Relaxed structures: C10H8Cl2CuI2N2

A uniaxial stress strained C10H8Cl2CuI2N2 along [100]. Positive strain is tensile. The atoms and the rest of the lattice relaxed, so that the only stress is the imposed one.

C10H8Cl2CuI2N2 (P-1), spin-polarized, relaxed in r2SCAN+D3(BJ):
{"group": "P-1", "cell": {"a": 4.037, "b": 8.369, "c": 10.065, "alpha": 91.12, "beta": 93.79, "gamma": 99.23}, "sites": [["C", "2i", 0.3371, 0.2356, 0.8498], ["C", "2i", 0.3572, 0.3544, 0.755], ["C", "2i", 0.4304, 0.0873, 0.8195], ["C", "2i", 0.4377, 0.8136, 0.3945], ["C", "2i", 0.4521, 0.9368, 0.3044], ["Cl", "2i", 0.0845, 0.3434, 0.3659], ["Cu", "1h", 0.5, 0.5, 0.5], ["H", "2i", 0.2846, 0.4714, 0.773], ["H", "2i", 0.3417, 0.8242, 0.4915], ["H", "2i", 0.3678, 0.0496, 0.3294], ["H", "2i", 0.4146, 0.9918, 0.8906], ["I", "2i", 0.1909, 0.2821, 0.0409], ["N", "2i", 0.4665, 0.3284, 0.6348]]}

C10H8Cl2CuI2N2 (P-1), spin-polarized, relaxed in rVV10:
{"group": "P-1", "cell": {"a": 4.059, "b": 8.329, "c": 10.071, "alpha": 91.72, "beta": 94.35, "gamma": 99.52}, "sites": [["C", "2i", 0.3336, 0.2342, 0.8501], ["C", "2i", 0.3535, 0.3536, 0.7553], ["C", "2i", 0.4282, 0.0846, 0.8197], ["C", "2i", 0.433, 0.8157, 0.3938], ["C", "2i", 0.4503, 0.94, 0.3039], ["Cl", "2i", 0.0737, 0.3369, 0.3616], ["Cu", "1h", 0.5, 0.5, 0.5], ["H", "2i", 0.2775, 0.4712, 0.7729], ["H", "2i", 0.3321, 0.8263, 0.4901], ["H", "2i", 0.3641, 0.0537, 0.3286], ["H", "2i", 0.4106, 0.988, 0.8905], ["I", "2i", 0.189, 0.2829, 0.0436], ["N", "2i", 0.4674, 0.3274, 0.6352]]}

C10H8Cl2CuI2N2 (P-1), +0.5% uniaxial strain along [100], spin-polarized, relaxed in r2SCAN+D3(BJ):
{"group": "P-1", "cell": {"a": 4.057, "b": 8.327, "c": 10.082, "alpha": 91.47, "beta": 93.57, "gamma": 98.84}, "sites": [["C", "2i", 0.3343, 0.2364, 0.8487], ["C", "2i", 0.3547, 0.3554, 0.7543], ["C", "2i", 0.4301, 0.0874, 0.8183], ["C", "2i", 0.4347, 0.8135, 0.3947], ["C", "2i", 0.4494, 0.9371, 0.305], ["Cl", "2i", 0.0888, 0.342, 0.366], ["Cu", "1h", 0.5, 0.5, 0.5], ["H", "2i", 0.2805, 0.4729, 0.7723], ["H", "2i", 0.3364, 0.8243, 0.4911], ["H", "2i", 0.3629, 0.0502, 0.3299], ["H", "2i", 0.4138, 0.9916, 0.8891], ["I", "2i", 0.1857, 0.2838, 0.0392], ["N", "2i", 0.4668, 0.329, 0.6346]]}

C10H8Cl2CuI2N2 (P-1), +0.5% uniaxial strain along [100], spin-polarized, relaxed in rVV10:
{"group": "P-1", "cell": {"a": 4.079, "b": 8.293, "c": 10.074, "alpha": 92.2, "beta": 93.74, "gamma": 98.75}, "sites": [["C", "2i", 0.3314, 0.2353, 0.8495], ["C", "2i", 0.3511, 0.3546, 0.7551], ["C", "2i", 0.4275, 0.8157, 0.394], ["C", "2i", 0.4306, 0.0852, 0.819], ["C", "2i", 0.4438, 0.9399, 0.3044], ["Cl", "2i", 0.0758, 0.3385, 0.3635], ["Cu", "1h", 0.5, 0.5, 0.5], ["H", "2i", 0.2723, 0.4727, 0.7729], ["H", "2i", 0.324, 0.8267, 0.4902], ["H", "2i", 0.3539, 0.0539, 0.3293], ["H", "2i", 0.4137, 0.9887, 0.8896], ["I", "2i", 0.1829, 0.2851, 0.0432], ["N", "2i", 0.4685, 0.3279, 0.6351]]}

C10H8Cl2CuI2N2 (P-1), +1% uniaxial strain along [100], spin-polarized, relaxed in r2SCAN+D3(BJ):
{"group": "P-1", "cell": {"a": 4.076, "b": 8.35, "c": 10.055, "alpha": 91.09, "beta": 94.03, "gamma": 99.47}, "sites": [["C", "2i", 0.3356, 0.2353, 0.8498], ["C", "2i", 0.3565, 0.3544, 0.7548], ["C", "2i", 0.4281, 0.0868, 0.8199], ["C", "2i", 0.4383, 0.8136, 0.3939], ["C", "2i", 0.454, 0.9372, 0.3037], ["Cl", "2i", 0.0853, 0.3426, 0.3659], ["Cu", "1h", 0.5, 0.5, 0.5], ["H", "2i", 0.2843, 0.4715, 0.7724], ["H", "2i", 0.3419, 0.824, 0.4905], ["H", "2i", 0.3704, 0.0501, 0.3282], ["H", "2i", 0.4112, 0.991, 0.8911], ["I", "2i", 0.1904, 0.282, 0.0407], ["N", "2i", 0.4663, 0.3284, 0.635]]}

C10H8Cl2CuI2N2 (P-1), +1% uniaxial strain along [100], spin-polarized, relaxed in rVV10:
{"group": "P-1", "cell": {"a": 4.099, "b": 8.292, "c": 10.063, "alpha": 91.83, "beta": 94.66, "gamma": 99.66}, "sites": [["C", "2i", 0.3316, 0.2336, 0.8493], ["C", "2i", 0.3527, 0.3535, 0.7546], ["C", "2i", 0.4263, 0.0835, 0.8193], ["C", "2i", 0.4313, 0.8159, 0.3933], ["C", "2i", 0.4502, 0.9408, 0.3035], ["Cl", "2i", 0.0744, 0.3355, 0.3613], ["Cu", "1h", 0.5, 0.5, 0.5], ["H", "2i", 0.2763, 0.4714, 0.7718], ["H", "2i", 0.3288, 0.8263, 0.489], ["H", "2i", 0.3638, 0.0547, 0.3278], ["H", "2i", 0.4073, 0.9864, 0.89], ["I", "2i", 0.187, 0.2829, 0.0424], ["N", "2i", 0.4682, 0.3275, 0.6351]]}

C10H8Cl2CuI2N2 (P-1), +1.5% uniaxial strain along [100], spin-polarized, relaxed in r2SCAN+D3(BJ):
{"group": "P-1", "cell": {"a": 4.097, "b": 8.342, "c": 10.043, "alpha": 91.26, "beta": 94.12, "gamma": 99.38}, "sites": [["C", "2i", 0.336, 0.2352, 0.8493], ["C", "2i", 0.3567, 0.3544, 0.7545], ["C", "2i", 0.4295, 0.0868, 0.8193], ["C", "2i", 0.4355, 0.8132, 0.3941], ["C", "2i", 0.4513, 0.937, 0.3041], ["Cl", "2i", 0.0856, 0.3428, 0.3659], ["Cu", "1h", 0.5, 0.5, 0.5], ["H", "2i", 0.2835, 0.4714, 0.7722], ["H", "2i", 0.3381, 0.8234, 0.4905], ["H", "2i", 0.3668, 0.0497, 0.3287], ["H", "2i", 0.4125, 0.9909, 0.8904], ["I", "2i", 0.1895, 0.2821, 0.0402], ["N", "2i", 0.4676, 0.3286, 0.6349]]}

C10H8Cl2CuI2N2 (P-1), +1.5% uniaxial strain along [100], spin-polarized, relaxed in rVV10:
{"group": "P-1", "cell": {"a": 4.119, "b": 8.279, "c": 10.039, "alpha": 92.15, "beta": 94.52, "gamma": 99.17}, "sites": [["C", "2i", 0.334, 0.2341, 0.8496], ["C", "2i", 0.3535, 0.3537, 0.7548], ["C", "2i", 0.4262, 0.8159, 0.3933], ["C", "2i", 0.4323, 0.0841, 0.8196], ["C", "2i", 0.4432, 0.9405, 0.3035], ["Cl", "2i", 0.0733, 0.3376, 0.3626], ["Cu", "1h", 0.5, 0.5, 0.5], ["H", "2i", 0.2745, 0.4715, 0.772], ["H", "2i", 0.3231, 0.8266, 0.4891], ["H", "2i", 0.3548, 0.0545, 0.3281], ["H", "2i", 0.4152, 0.9873, 0.8904], ["I", "2i", 0.1849, 0.2839, 0.0427], ["N", "2i", 0.4706, 0.3275, 0.6352]]}

C10H8Cl2CuI2N2 (P-1), +1.5% uniaxial strain along [100], other dimensions held, spin-polarized, relaxed in r2SCAN+D3(BJ):
{"group": "P-1", "cell": {"a": 4.098, "b": 8.357, "c": 10.075, "alpha": 91.11, "beta": 93.83, "gamma": 99.35}, "sites": [["C", "2i", 0.336, 0.2356, 0.8489], ["C", "2i", 0.3565, 0.3546, 0.7542], ["C", "2i", 0.4294, 0.0874, 0.819], ["C", "2i", 0.4366, 0.8128, 0.3943], ["C", "2i", 0.452, 0.9364, 0.3043], ["Cl", "2i", 0.0918, 0.3421, 0.3658], ["Cu", "1h", 0.5, 0.5, 0.5], ["H", "2i", 0.2838, 0.4715, 0.7718], ["H", "2i", 0.3399, 0.823, 0.4907], ["H", "2i", 0.3679, 0.049, 0.3289], ["H", "2i", 0.4127, 0.9916, 0.89], ["I", "2i", 0.1902, 0.2823, 0.0395], ["N", "2i", 0.467, 0.3289, 0.6346]]}

C10H8Cl2CuI2N2 (P-1), +1.5% uniaxial strain along [100], other dimensions held, spin-polarized, relaxed in rVV10:
{"group": "P-1", "cell": {"a": 4.121, "b": 8.329, "c": 10.076, "alpha": 91.65, "beta": 94.39, "gamma": 99.7}, "sites": [["C", "2i", 0.3332, 0.2339, 0.8496], ["C", "2i", 0.3529, 0.3533, 0.7548], ["C", "2i", 0.4284, 0.0847, 0.8196], ["C", "2i", 0.4326, 0.8149, 0.3934], ["C", "2i", 0.4499, 0.9392, 0.3035], ["Cl", "2i", 0.0775, 0.3369, 0.362], ["Cu", "1h", 0.5, 0.5, 0.5], ["H", "2i", 0.2766, 0.4706, 0.772], ["H", "2i", 0.3316, 0.825, 0.4894], ["H", "2i", 0.3639, 0.0526, 0.328], ["H", "2i", 0.4109, 0.9881, 0.8905], ["I", "2i", 0.1888, 0.2822, 0.0428], ["N", "2i", 0.4673, 0.3277, 0.6351]]}
